Relaxed structures: MnSnO3

A uniaxial stress strained MnSnO3 along [1-100]. Positive strain is tensile. The atoms and the rest of the lattice relaxed, so that the only stress is the imposed one.

MnSnO3 (R-3), -0.75% uniaxial strain along [1-100], spin-polarized, relaxed in PBEsol (GPAW):
{"group": "P-1", "cell": {"a": 5.332, "b": 5.332, "c": 5.725, "alpha": 90.37, "beta": 117.74, "gamma": 119.47}, "sites": [["Mn", "2i", 0.2746, 0.6375, 0.9147], ["O", "2i", 0.1867, 0.953, 0.7407], ["O", "2i", 0.2123, 0.7665, 0.2583], ["O", "2i", 0.4927, 0.4444, 0.259], ["Sn", "2i", 0.3012, 0.1515, 0.4523]]}

MnSnO3 (R-3), +0.75% uniaxial strain along [1-100], spin-polarized, relaxed in PBEsol (GPAW):
{"group": "P-1", "cell": {"a": 5.341, "b": 5.384, "c": 5.711, "alpha": 90.45, "beta": 117.8, "gamma": 119.73}, "sites": [["Mn", "2i", 0.2745, 0.6387, 0.9126], ["O", "2i", 0.1879, 0.9546, 0.7416], ["O", "2i", 0.2114, 0.7666, 0.2581], ["O", "2i", 0.4928, 0.4449, 0.2593], ["Sn", "2i", 0.3019, 0.1516, 0.4518]]}

MnSnO3 (R-3), +1.5% uniaxial strain along [1-100], spin-polarized, relaxed in PBEsol (GPAW):
{"group": "P-1", "cell": {"a": 5.323, "b": 5.41, "c": 5.702, "alpha": 61.78, "beta": 62.36, "gamma": 60.53}, "sites": [["Mn", "2i", 0.3668, 0.3602, 0.9115], ["O", "2i", 0.0494, 0.4442, 0.7399], ["O", "2i", 0.2331, 0.9559, 0.2582], ["O", "2i", 0.4443, 0.7667, 0.7426], ["Sn", "2i", 0.1499, 0.1526, 0.5483]]}

MnSnO3 (R-3), +1.5% uniaxial strain along [1-100], other dimensions held, spin-polarized, relaxed in PBEsol (GPAW):
{"group": "P-1", "cell": {"a": 5.358, "b": 5.418, "c": 5.727, "alpha": 62.0, "beta": 62.11, "gamma": 60.37}, "sites": [["Mn", "2i", 0.3647, 0.362, 0.9116], ["O", "2i", 0.048, 0.4455, 0.7397], ["O", "2i", 0.2331, 0.9546, 0.2587], ["O", "2i", 0.4441, 0.7678, 0.7411], ["Sn", "2i", 0.1504, 0.1522, 0.5476]]}
